Computed properties of SrBaMgPAs (Cmc21)

SrBaMgPAs was modelled from SrCaMgPAs (Cmc21) by replacing Ca by Ba.

How was it computed?
We optimised the atoms and lattice with plane-wave r2SCAN in our DFT code, keeping the symmetry. We then ran the hybrid HSE06 (our DFT code) on the result. For comparison we relaxed it with PBEsol (our DFT code).

Computing times, on virtual CPUs of a shared AMD EPYC server
Method | k-points | One run
r2SCAN (our DFT code) | 6×4×6 | 2.2 min on 1 CPU
PBEsol (our DFT code) | 6×4×6 | 62 s on 1 CPU
r2SCAN+D3(BJ) (our DFT code) | 6×4×6 | 60 s on 1 CPU
HSE06 (our DFT code) | 4×2×4 | 77 s on 2 CPUs
One run is the wall time to compute the 10-atom cell from scratch, at fixed geometry with those k-points, plus any analysis of its bands, orbitals and charges, which differs between methods.

The formation energy's elemental references include orthorhombic P.

What does the calculation predict?
Property | r2SCAN | HSE06 | PBEsol
Band gap (eV) | 1.33 | 1.63 | 0.93
Formation energy (eV/atom) | −1.227 | n/a | −1.041
Volume per atom (Å³) | 29.72 | n/a | 28.72
Mean static permittivity | 15.0 | n/a | n/a
Bulk modulus (GPa) | n/a | n/a | 40
Harmonic-mean electron mass (m_e) | 0.483 | n/a | 0.453

In r2SCAN the gap is indirect; the valence edge is mainly As p; the conduction edge is mainly Ba d and Sr d. AK13 in the program VASP disagrees on the band gap, giving 2.10 eV. Local-orbital PBEsol in the program CP2K has no result, as it failed a test of convergence.

What is known of its stability?
At 0 K, r2SCAN finds no imaginary vibration at the zone centre.

Where are the atoms?
The crystal is orthorhombic (Cmc21). Its primitive cell in extended XYZ format, in Å:
10
Lattice="4.4098 0 0 0 0 8.2325 2.2049 -8.1864 0" pbc="T T T"
Mg 2.205 -1.609 5.675
Mg 4.41 -6.577 1.558
P 2.205 -5.3 0.999
P 4.41 -2.886 5.115
Ba 2.205 -7.341 6.837
Ba 4.41 -0.845 2.721
As 2.205 -0.957 0.165
As 4.41 -7.23 4.281
Sr 2.205 -4.837 3.982
Sr 4.41 -3.35 8.099